TiMoN (P3m1)

This crystal was built from TiWN (P3m1; itself made from Nb2N by substitution) by replacing W by Mo.

Method
Structure relaxed by PBEsol in the program VASP. Relaxed separately: the machine-learned potential PET-OMat-S.

Computing times, on virtual CPUs of a shared server
Method | k-points | One run
PBEsol (VASP) | 14×14×8 | not given
r2SCAN (Quantum ESPRESSO) | 14×14×8 | 3.7 min on 2 CPUs
PET-OMat-S | n/a | under 1 s on 1 CPU
One run is the wall time to compute the 3-atom cell from scratch, at fixed geometry with those k-points, plus any analysis of its bands, orbitals and charges, which differs between methods.

The plasma energy is the unscreened one, from the bands' slopes on the Fermi surface, which was sampled on a fine grid of its own, and not on the k-mesh. It is not the plasmon's energy, which is shifted by transitions between bands. Among metals that have been measured, Drude fits to optical data mostly come within 10% of such values for simple and noble metals. They are up to about 40% lower for transition metals and their compounds, and lower still for strongly correlated ones. The mean over directions is a root mean square. The product ρλ of resistivity and mean free path follows from the Fermi surface alone, which was sampled on a fine grid of its own, and not on the k-mesh. It assumes one mean free path λ for all electrons, and gives neither ρ nor λ by itself. The smaller it is, the less resistivity a thin film's or wire's surfaces add. As a guide to real films it is rough: among metals that have been measured, fits to resistivity against thickness match it for some, and are larger for most, at times tenfold. The mean over directions is a harmonic one.

Structure
The crystal is trigonal (P3m1). Its primitive cell in POSCAR format:
TiMoN
1.0
2.9932 0 0
-1.4966 2.5922 0
0 0 4.6247
N Ti Mo
1 1 1
Direct
0 0 0.506
0.3333 0.6667 0.745
0.6667 0.3333 0.2491

Stability
At 0 K, PBEsol finds no imaginary vibration at the zone centre.

Properties
Property | Method and value
Formation energy (eV/atom) | PBEsol gives −0.999, PET-OMat-S gives −0.898
Volume per atom (Å³) | PBEsol gives 11.96, PET-OMat-S gives 12.30
Drude plasma energy (mean over directions), in eV | PBEsol gives 4.90
Resistivity times mean free path, ρλ (mean over directions), in 10⁻¹⁶ Ω m² | PBEsol gives 11.3

It has no band gap in PBEsol, and the states at the Fermi level are mainly Mo d and Ti d.